Relaxed structures: HfSe2

Hydrostatic pressure was applied to HfSe2. The atoms and the lattice relaxed at each pressure.

HfSe2 (R-3m), at 1 GPa, relaxed in HSE06+D3 (VASP):
{"group": "R-3m", "cell": {"a": 3.717, "c": 18.86}, "sites": [["Hf", "3a", 0, 0, 0], ["Se", "6c", 0, 0, 0.2507]]}

HfSe2 (R-3m), at 2 GPa, relaxed in HSE06+D3 (VASP):
{"group": "R-3m", "cell": {"a": 3.7, "c": 18.493}, "sites": [["Hf", "3a", 0, 0, 0], ["Se", "6c", 0, 0, 0.2489]]}

HfSe2 (R-3m), at 4 GPa, relaxed in HSE06+D3 (VASP):
{"group": "R-3m", "cell": {"a": 3.668, "c": 18.031}, "sites": [["Hf", "3a", 0, 0, 0], ["Se", "6c", 0, 0, 0.2465]]}

HfSe2 (R-3m), at 4 GPa, relaxed in rev-vdW-DF2 (Quantum ESPRESSO):
{"group": "R-3m", "cell": {"a": 3.669, "c": 17.941}, "sites": [["Hf", "3a", 0, 0, 0], ["Se", "6c", 0, 0, 0.2452]]}

HfSe2 (R-3m), at 4 GPa, relaxed in r2SCAN+D3(BJ) (VASP):
{"group": "R-3m", "cell": {"a": 3.681, "c": 17.977}, "sites": [["Hf", "3a", 0, 0, 0], ["Se", "6c", 0, 0, 0.2465]]}

HfSe2 (R-3m), at 4 GPa, relaxed in LDA (GPAW):
{"group": "R-3m", "cell": {"a": 3.597, "c": 17.635}, "sites": [["Hf", "3a", 0, 0, 0], ["Se", "6c", 0, 0, 0.2435]]}
